Ti4FeRe3 (Im-3m)

Ti4FeRe3 was derived from TiRe (Pm-3m) by replacing 25% of the Re by Fe in an ordered pattern.

Method
PBEsol: plane-wave DFT (VASP), gave the structure
PET-OMAD-S: machine-learned potential, relaxed for itself

Computing times, on virtual CPUs of a shared Intel Xeon server
Method | k-points | One run
PBEsol (VASP) | 9×9×9 | 1.7 min on 1 CPU
PET-OMAD-S | n/a | under 1 s on 1 CPU
One run is the wall time to compute the 8-atom cell from scratch, at fixed geometry with those k-points, plus any analysis of its bands, orbitals and charges, which differs between methods.

The properties listed below are for a state with no moment on Fe. The thermal expansion is from quasi-harmonic theory to first order, for the perfect crystal. Against 85 measured crystals, PBEsol's mean coefficient was typically 8% off in insulators and 12% in metals, mostly too low, and one time in ten a quarter off or more. The phonons were computed in supercells, with k-meshes of their own and a smearing of 0.3 eV. The learned potential's expansion is only a rough guide: typically 10% off PBEsol's, and at times a third or more. A metal's electrons add a small part, which the learned potential leaves out. The heat capacity is that of harmonic phonons and any free electrons at the static lattice, with the work of expansion. Against 97 measured crystals, PBEsol's heat capacity was typically 1.5% off, and one time in ten 5% or more.

Structure
The crystal is cubic, Im-3m (No. 229), with a = 6.101 Å. Its sites are Ti 8c (1/4, 1/4, 1/4); Fe 2a (0, 0, 0); Re 6b (0, 0, 1/2).

Properties
Formation energy (eV/atom): PBEsol gives −0.397
Volume per atom (Å³): PBEsol gives 14.19, PET-OMAD-S gives 14.19
Mean linear thermal expansion coefficient at 300 K (10⁻⁶/K): PBEsol gives 6.41, PET-OMAD-S gives 6.96
Heat capacity at constant pressure at 300 K (J/(K·mol of atoms)): PBEsol gives 23.5, PET-OMAD-S gives 23.1

It has no band gap in PBEsol, and the states at the Fermi level are mainly Re d, Ti d and Fe d.

Stability
At 0 K, PBEsol finds no imaginary vibration at the zone centre. Its PBEsol energy of mixing from TiRe and TiFe in the Pm-3m structure is +27 meV/atom.